Relaxed structures: PbZrO3

In PbZrO3, a fraction x of the Zr atoms was replaced by Hf. Every composition used one cell of 10 atoms with 2 of these sites, and the atoms and the lattice relaxed.

PbZrO3 (R-3c), unstable to distortion according to a learned potential, relaxed in PBEsol (GPAW):
{"group": "R-3c", "cell": {"a": 5.832, "c": 14.136}, "sites": [["O", "18e", 0, 0.4335, 0.25], ["Pb", "6a", 0, 0, 0.25], ["Zr", "6b", 0, 0, 0]]}

Pb2HfZrO6 (R-3), unstable to distortion according to a learned potential, relaxed in PBEsol (GPAW):
{"group": "R-3", "cell": {"a": 5.825, "c": 14.127}, "sites": [["Hf", "3a", 0, 0, 0], ["O", "18f", 0.0012, 0.5658, 0.7503], ["Pb", "6c", 0, 0, 0.2486], ["Zr", "3b", 0, 0, 0.5]]}

Pb2HfZrO6 (R-3), unstable to distortion according to a learned potential, relaxed in r2SCAN (VASP):
{"group": "R-3", "cell": {"a": 5.841, "c": 14.206}, "sites": [["Hf", "3a", 0, 0, 0], ["O", "18f", 0.0035, 0.5627, 0.7502], ["Pb", "6c", 0, 0, 0.2479], ["Zr", "3b", 0, 0, 0.5]]}

PbHfO3 (R-3c), unstable to distortion according to a learned potential, relaxed in HSE06 (VASP):
{"group": "R-3c", "cell": {"a": 5.804, "c": 14.146}, "sites": [["Hf", "6b", 0, 0, 0], ["O", "18e", 0, 0.4433, 0.25], ["Pb", "6a", 0, 0, 0.25]]}

PbHfO3 (R-3c), unstable to distortion according to a learned potential, relaxed in PBEsol (GPAW):
{"group": "R-3c", "cell": {"a": 5.818, "c": 14.118}, "sites": [["Hf", "6b", 0, 0, 0], ["O", "18e", 0, 0.4359, 0.25], ["Pb", "6a", 0, 0, 0.25]]}

PbHfO3 (R-3c), unstable to distortion according to a learned potential, relaxed in r2SCAN (VASP):
{"group": "R-3c", "cell": {"a": 5.813, "c": 14.153}, "sites": [["Hf", "6b", 0, 0, 0], ["O", "18e", 0, 0.4433, 0.25], ["Pb", "6a", 0, 0, 0.25]]}
